Computed properties of CaLuRh2 (P4/mmm)

This crystal was derived from CaYRh2 (P4/mmm) by replacing Y by Lu.

Method
Our DFT code relaxed the cell in r2SCAN, with our DFT code's soft PAW datasets, plane waves to 500 eV, Gaussian smearing of 0.1 eV. A copy was also relaxed with PBEsol (our DFT code).

Computing times, on virtual CPUs of a shared AMD EPYC server
Method | k-points | One run
r2SCAN (our DFT code) | 11×11×5 | 28 s on 1 CPU
PBEsol (our DFT code) | 11×11×5 | 21 s on 1 CPU
r2SCAN+SOC (VASP) | 11×11×5 | not given
OFR2 (VASP) | 11×11×5 | not given
HSE06 (our DFT code) | 9×9×4 | 60 s on 2 CPUs
HSE03+SOC (our DFT code) | 9×9×4 | 1.7 min on 8 CPUs
One run is the wall time to compute the 4-atom cell from scratch, at fixed geometry with those k-points, plus any analysis of its bands, orbitals and charges, which differs between methods.

The plasma energy is the unscreened one, from the bands' slopes on the Fermi surface, which was sampled on a fine grid of its own, and not on the k-mesh. It is not the plasmon's energy, which is shifted by transitions between bands. Among metals that have been measured, Drude fits to optical data mostly come within 10% of such values for simple and noble metals. They are up to about 40% lower for transition metals and their compounds, and lower still for strongly correlated ones. The mean over directions is a root mean square. The resistivity is only the part that phonons cause in a perfect, ordered crystal, by the Boltzmann equation with harmonic phonons and no thermal expansion. In tests, half of 74 compounds measured 1.1 to 2 times r2SCAN's value, or 1.2 to 2.1 times PBEsol's, in part from their defects. A quarter measured more, carbides often several times as much, and a few about a third less than was computed. The mean over directions is the inverse of the mean conductivity, and is near a polycrystal's value.

Structure
The crystal is tetragonal (P4/mmm). Its primitive cell in extended XYZ format, in Å:
4
Lattice="3.3433 0 0 0 3.3433 0 0 0 6.8409" pbc="T T T"
Ca 0 0 0
Lu 0 0 3.42
Rh 1.672 1.672 1.852
Rh 1.672 1.672 4.989

Stability
At 0 K, r2SCAN finds no imaginary vibration in a supercell of 128 atoms.

Properties
Property | r2SCAN | PBEsol
Formation energy (eV/atom) | −0.706 | −0.611
Volume per atom (Å³) | 19.12 | 18.63
Resistivity from phonons at 300 K (mean over directions), in μΩ cm | 3.22 | 3.45
Drude plasma energy (mean over directions), in eV | 5.74 | 5.65

It has no band gap in r2SCAN. It has none in HSE06 or HSE03+SOC either.